Relaxed structures: VO2

The crystal structure of VO2 was changed from I4/mmm to P21/c, rutile, anatase or Pnma. The composition was held, and the atoms and the lattice relaxed within each structure's symmetry.

VO2 (I4/mmm), spin-polarized, unstable to distortion according to a learned potential, relaxed in PBE (Quantum ESPRESSO):
{"group": "I4/mmm", "cell": {"a": 8.465, "c": 3.793}, "sites": [["O", "8h", 0.1566, 0.1566, 0], ["O", "8j", 0, 0.3469, 0.5], ["V", "8i", 0, 0.2947, 0]]}

VO2 (Imma), spin-polarized, unstable to distortion according to a learned potential, relaxed in PBE (Quantum ESPRESSO):
{"group": "Imma", "cell": {"a": 3.849, "b": 5.932, "c": 8.422}, "sites": [["O", "4b", 0, 0, 0.5], ["O", "4e", 0, 0.25, 0.8364], ["V", "4e", 0, 0.25, 0.6146]]}
